Relaxed structures: Ti7Al6

One point defect at a time was put into Ti7Al6: Al vacancy; Ti vacancy (16-fold site); Ti vacancy (14-fold site). The perfect cell has 52 atoms. Its lattice was held, and the atoms relaxed.

Ti7Al6 (R-3m), relaxed in r2SCAN+D3(BJ)-ATM:
{"group": "R-3m", "cell": {"a": 5.151, "c": 27.417}, "sites": [["Al", "18h", 0.0031, 0.5015, 0.412], ["Ti", "3a", 0, 0, 0], ["Ti", "6c", 0, 0, 0.1681], ["Ti", "6c", 0, 0, 0.3497], ["Ti", "6c", 0, 0, 0.4577]]}

A neutral Al vacancy in Ti7Al6 (R-3m), 52-atom cell, relaxed in r2SCAN:
51
Lattice="-10.3434 0 0 -5.1717 8.9577 0 -5.1717 2.9859 -9.176" pbc="T T T"
Ti -12.912 10.441 -8.798
Ti -10.423 5.815 -8.731
Ti -15.44 5.928 -8.682
Ti -18.005 10.598 -8.731
Ti -8.767 8.048 -8.264
Al -7.749 5.97 -7.061
Al -11.404 8.122 -7.085
Al -16.802 8.205 -7.061
Al -10.15 10.294 -7.085
Al -14.177 3.715 -7.025
Al -11.613 3.719 -6.991
Al -8.994 3.708 -7.03
Al -6.437 3.716 -7.034
Al -12.892 5.941 -7.025
Al -14.194 8.196 -7.034
Al -15.466 10.414 -7.03
Ti -15.461 5.941 -5.765
Ti -10.304 5.918 -5.777
Ti -18.034 10.444 -5.777
Ti -12.838 10.398 -5.842
Ti -7.75 4.463 -4.656
Ti -10.316 8.942 -4.652
Ti -15.497 8.959 -4.656
Ti -10.334 2.98 -4.551
Ti -5.137 2.958 -4.576
Ti -12.888 7.449 -4.576
Ti -7.762 7.467 -4.643
Ti -12.915 4.471 -4.547
Ti -7.757 1.493 -3.458
Ti -5.166 5.968 -3.487
Ti -2.583 1.51 -3.427
Ti -10.357 5.961 -3.427
Al -10.356 1.524 -2.164
Al -5.156 1.513 -2.188
Al -9.083 3.728 -2.164
Al -6.459 3.713 -2.221
Al -7.774 5.983 -2.213
Al -14.203 8.216 -2.221
Al -11.646 8.188 -2.188
Al -9.037 8.204 -2.206
Al -6.483 8.219 -2.213
Al -11.651 3.741 -2.05
Al -3.89 3.754 -1.941
Al -12.954 5.971 -1.941
Ti -5.343 6.071 -0.698
Ti -7.747 1.487 -0.471
Ti -2.596 1.465 -0.485
Ti -10.325 5.995 -0.485
Ti -7.73 4.48 -0.022
Ti -15.502 8.933 -0.022
Ti -10.336 8.953 -0.018

A neutral Al vacancy in Ti7Al6 (R-3m), 52-atom cell, relaxed in PBEsol:
51
Lattice="-10.2992 0 0 -5.1496 8.9194 0 -5.1496 2.9731 -9.1062" pbc="T T T"
Ti -10.38 5.788 -8.662
Ti -12.858 10.397 -8.738
Ti -17.927 10.556 -8.662
Ti -15.364 5.897 -8.614
Ti -8.737 8.017 -8.229
Al -14.117 3.7 -6.962
Al -8.957 3.693 -6.968
Al -6.411 3.7 -6.975
Al -12.837 5.916 -6.962
Al -7.729 5.95 -7.015
Al -11.344 8.08 -7.027
Al -16.742 8.178 -7.015
Al -14.134 8.161 -6.975
Al -10.095 10.244 -7.027
Al -15.401 10.37 -6.968
Al -11.564 3.703 -6.93
Ti -12.778 10.351 -5.787
Ti -15.402 5.919 -5.713
Ti -10.263 5.888 -5.713
Ti -17.955 10.404 -5.713
Ti -7.717 4.448 -4.621
Ti -7.731 7.437 -4.614
Ti -15.435 8.919 -4.621
Ti -10.268 8.901 -4.617
Ti -5.113 2.943 -4.542
Ti -10.294 2.97 -4.515
Ti -12.859 4.451 -4.506
Ti -12.83 7.416 -4.542
Ti -5.142 5.942 -3.47
Ti -7.721 1.485 -3.45
Ti -2.569 1.505 -3.409
Ti -10.313 5.932 -3.409
Al -10.31 1.516 -2.154
Al -5.135 1.505 -2.177
Al -9.043 3.711 -2.154
Al -6.432 3.697 -2.213
Al -7.742 5.957 -2.204
Al -14.142 8.181 -2.213
Al -11.596 8.154 -2.177
Al -8.999 8.169 -2.198
Al -6.456 8.186 -2.204
Al -11.601 3.725 -2.019
Al -3.875 3.737 -1.924
Al -12.898 5.947 -1.924
Ti -5.329 6.05 -0.695
Ti -7.711 1.479 -0.458
Ti -2.585 1.453 -0.478
Ti -10.275 5.972 -0.478
Ti -7.696 4.46 -0.022
Ti -15.435 8.895 -0.022
Ti -10.287 8.912 -0.016

A neutral Al vacancy in Ti7Al6 (R-3m), 52-atom cell, relaxed in r2SCAN+D3(BJ)-ATM:
51
Lattice="-10.3022 0 0 -5.1511 8.922 0 -5.1511 2.974 -9.139" pbc="T T T"
Ti -12.86 10.399 -8.761
Ti -10.381 5.792 -8.696
Ti -17.933 10.556 -8.696
Ti -15.382 5.907 -8.646
Ti -8.73 8.014 -8.236
Al -11.358 8.09 -7.056
Al -10.11 10.253 -7.056
Al -14.12 3.701 -6.995
Al -11.567 3.704 -6.962
Al -8.958 3.694 -7.001
Al -6.412 3.701 -7.005
Al -12.841 5.917 -6.995
Al -7.718 5.946 -7.037
Al -16.734 8.172 -7.037
Al -14.137 8.163 -7.005
Al -15.405 10.372 -7.001
Ti -10.262 5.895 -5.751
Ti -17.963 10.401 -5.751
Ti -12.787 10.356 -5.815
Ti -15.401 5.918 -5.739
Ti -5.116 2.946 -4.558
Ti -7.718 4.445 -4.637
Ti -12.836 7.419 -4.558
Ti -7.732 7.438 -4.628
Ti -15.436 8.922 -4.637
Ti -10.274 8.905 -4.634
Ti -10.293 2.969 -4.532
Ti -12.864 4.453 -4.527
Ti -5.145 5.944 -3.476
Ti -7.726 1.486 -3.447
Ti -2.572 1.505 -3.415
Ti -10.316 5.936 -3.415
Al -10.315 1.518 -2.156
Al -5.136 1.507 -2.18
Al -9.047 3.713 -2.156
Al -6.433 3.698 -2.212
Al -7.743 5.96 -2.205
Al -14.146 8.183 -2.212
Al -11.6 8.155 -2.18
Al -9.001 8.171 -2.198
Al -6.457 8.187 -2.205
Al -11.605 3.726 -2.034
Al -3.875 3.739 -1.933
Al -12.902 5.947 -1.933
Ti -5.322 6.046 -0.695
Ti -7.716 1.481 -0.469
Ti -2.586 1.462 -0.482
Ti -10.286 5.969 -0.482
Ti -7.699 4.461 -0.022
Ti -15.44 8.898 -0.022
Ti -10.293 8.917 -0.018

A neutral Ti vacancy (16-fold site) in Ti7Al6 (R-3m), 52-atom cell, relaxed in r2SCAN:
{"group": "R3m", "cell": {"a": 10.343, "c": 27.528}, "sites": [["Al", "9b", 0.0831, 0.1662, 0.7526], ["Al", "9b", 0.0833, 0.1665, 0.58], ["Al", "9b", 0.1642, 0.0821, 0.2453], ["Al", "9b", 0.1686, 0.0843, 0.4219], ["Al", "18c", 0.0012, 0.2491, 0.0882], ["Al", "18c", 0.0787, 0.4101, 0.5792], ["Ti", "3a", 0, 0, 0.0395], ["Ti", "3a", 0, 0, 0.1494], ["Ti", "3a", 0, 0, 0.3324], ["Ti", "3a", 0, 0, 0.5005], ["Ti", "3a", 0, 0, 0.6687], ["Ti", "3a", 0, 0, 0.9477], ["Ti", "9b", 0.0004, 0.5002, 0.6681], ["Ti", "9b", 0.0006, 0.5003, 0.0442], ["Ti", "9b", 0.0007, 0.5003, 0.9587], ["Ti", "9b", 0.0027, 0.5013, 0.5002], ["Ti", "9b", 0.0077, 0.5038, 0.1504], ["Ti", "9b", 0.1668, 0.3335, 0.1833], ["Ti", "9b", 0.1681, 0.3362, 0.6648]]}

A neutral Ti vacancy (16-fold site) in Ti7Al6 (R-3m), 52-atom cell, relaxed in PBEsol:
{"group": "R3m", "cell": {"a": 10.299, "c": 27.319}, "sites": [["Al", "9b", 0.0821, 0.1642, 0.7544], ["Al", "9b", 0.0843, 0.1686, 0.5783], ["Al", "9b", 0.1662, 0.0831, 0.2474], ["Al", "9b", 0.1666, 0.0833, 0.4198], ["Al", "18c", 0.0018, 0.2563, 0.0873], ["Al", "18c", 0.0855, 0.4176, 0.5788], ["Ti", "3a", 0, 0, 0.0519], ["Ti", "3a", 0, 0, 0.3314], ["Ti", "3a", 0, 0, 0.4995], ["Ti", "3a", 0, 0, 0.6675], ["Ti", "3a", 0, 0, 0.8503], ["Ti", "3a", 0, 0, 0.9612], ["Ti", "9b", 0.0027, 0.5013, 0.6684], ["Ti", "9b", 0.1667, 0.3334, 0.4837], ["Ti", "9b", 0.1668, 0.3336, 0.2895], ["Ti", "9b", 0.1668, 0.3336, 0.6654], ["Ti", "9b", 0.1669, 0.3338, 0.3741], ["Ti", "9b", 0.1674, 0.3348, 0.8332], ["Ti", "9b", 0.1703, 0.3406, 0.1825]]}

A neutral Ti vacancy (16-fold site) in Ti7Al6 (R-3m), 52-atom cell, relaxed in r2SCAN+D3(BJ)-ATM:
{"group": "R3m", "cell": {"a": 10.302, "c": 27.417}, "sites": [["Al", "9b", 0.0821, 0.1642, 0.7548], ["Al", "9b", 0.0843, 0.1686, 0.5781], ["Al", "9b", 0.1661, 0.083, 0.2474], ["Al", "9b", 0.1665, 0.0833, 0.42], ["Al", "18c", 0.0019, 0.2566, 0.0875], ["Al", "18c", 0.0855, 0.4176, 0.5784], ["Ti", "3a", 0, 0, 0.0526], ["Ti", "3a", 0, 0, 0.3314], ["Ti", "3a", 0, 0, 0.4995], ["Ti", "3a", 0, 0, 0.6676], ["Ti", "3a", 0, 0, 0.8507], ["Ti", "3a", 0, 0, 0.9607], ["Ti", "9b", 0.0002, 0.5001, 0.15], ["Ti", "9b", 0.0028, 0.5014, 0.6684], ["Ti", "9b", 0.1669, 0.3337, 0.6653], ["Ti", "9b", 0.1669, 0.3338, 0.2892], ["Ti", "9b", 0.167, 0.334, 0.3745], ["Ti", "9b", 0.1684, 0.3368, 0.8331], ["Ti", "9b", 0.1703, 0.3406, 0.1829]]}

A neutral Ti vacancy (14-fold site) in Ti7Al6 (R-3m), 52-atom cell, relaxed in r2SCAN:
{"group": "R3m", "cell": {"a": 10.343, "c": 27.528}, "sites": [["Al", "9b", 0.0828, 0.1656, 0.7552], ["Al", "9b", 0.0845, 0.169, 0.5787], ["Al", "9b", 0.1652, 0.0826, 0.2453], ["Al", "9b", 0.17, 0.085, 0.4224], ["Al", "18c", 0.0009, 0.2455, 0.0869], ["Al", "18c", 0.0853, 0.4175, 0.5804], ["Ti", "3a", 0, 0, 0.0211], ["Ti", "3a", 0, 0, 0.1475], ["Ti", "3a", 0, 0, 0.3322], ["Ti", "3a", 0, 0, 0.5005], ["Ti", "3a", 0, 0, 0.6684], ["Ti", "3a", 0, 0, 0.8497], ["Ti", "9b", 0.0002, 0.5001, 0.0436], ["Ti", "9b", 0.0003, 0.5002, 0.9579], ["Ti", "9b", 0.0019, 0.501, 0.8492], ["Ti", "9b", 0.002, 0.501, 0.5007], ["Ti", "9b", 0.0096, 0.5048, 0.3325], ["Ti", "9b", 0.1673, 0.3347, 0.4854], ["Ti", "9b", 0.1711, 0.3422, 0.0019]]}

A neutral Ti vacancy (14-fold site) in Ti7Al6 (R-3m), 52-atom cell, relaxed in PBEsol:
{"group": "R3m", "cell": {"a": 10.299, "c": 27.319}, "sites": [["Al", "9b", 0.0827, 0.1655, 0.754], ["Al", "9b", 0.0848, 0.1697, 0.5775], ["Al", "9b", 0.1655, 0.0828, 0.2445], ["Al", "9b", 0.1696, 0.0848, 0.4209], ["Al", "18c", 0.001, 0.247, 0.0854], ["Al", "18c", 0.0877, 0.4201, 0.5797], ["Ti", "3a", 0, 0, 0.1487], ["Ti", "3a", 0, 0, 0.3313], ["Ti", "3a", 0, 0, 0.4992], ["Ti", "3a", 0, 0, 0.6672], ["Ti", "3a", 0, 0, 0.85], ["Ti", "3a", 0, 0, 0.9974], ["Ti", "9b", 0.0001, 0.5, 0.9568], ["Ti", "9b", 0.0017, 0.5008, 0.8473], ["Ti", "9b", 0.0093, 0.5047, 0.3313], ["Ti", "9b", 0.1667, 0.3335, 0.3749], ["Ti", "9b", 0.1667, 0.3335, 0.8325], ["Ti", "9b", 0.1675, 0.3351, 0.4844], ["Ti", "9b", 0.1714, 0.3428, 0.0004]]}

A neutral Ti vacancy (14-fold site) in Ti7Al6 (R-3m), 52-atom cell, relaxed in r2SCAN+D3(BJ)-ATM:
{"group": "R3m", "cell": {"a": 10.302, "c": 27.417}, "sites": [["Al", "9b", 0.0826, 0.1652, 0.7547], ["Al", "9b", 0.085, 0.17, 0.5776], ["Al", "9b", 0.1655, 0.0828, 0.2447], ["Al", "9b", 0.1691, 0.0845, 0.4213], ["Al", "18c", 0.0012, 0.249, 0.0862], ["Al", "18c", 0.0888, 0.4212, 0.5798], ["Ti", "3a", 0, 0, 0.15], ["Ti", "3a", 0, 0, 0.3316], ["Ti", "3a", 0, 0, 0.4995], ["Ti", "3a", 0, 0, 0.6677], ["Ti", "3a", 0, 0, 0.8524], ["Ti", "3a", 0, 0, 0.9801], ["Ti", "9b", 0.0014, 0.5007, 0.8479], ["Ti", "9b", 0.0088, 0.5044, 0.3315], ["Ti", "9b", 0.1668, 0.3335, 0.2898], ["Ti", "9b", 0.1668, 0.3336, 0.3754], ["Ti", "9b", 0.1676, 0.3352, 0.8326], ["Ti", "9b", 0.1676, 0.3353, 0.4841], ["Ti", "9b", 0.1714, 0.3428, 0.0008]]}
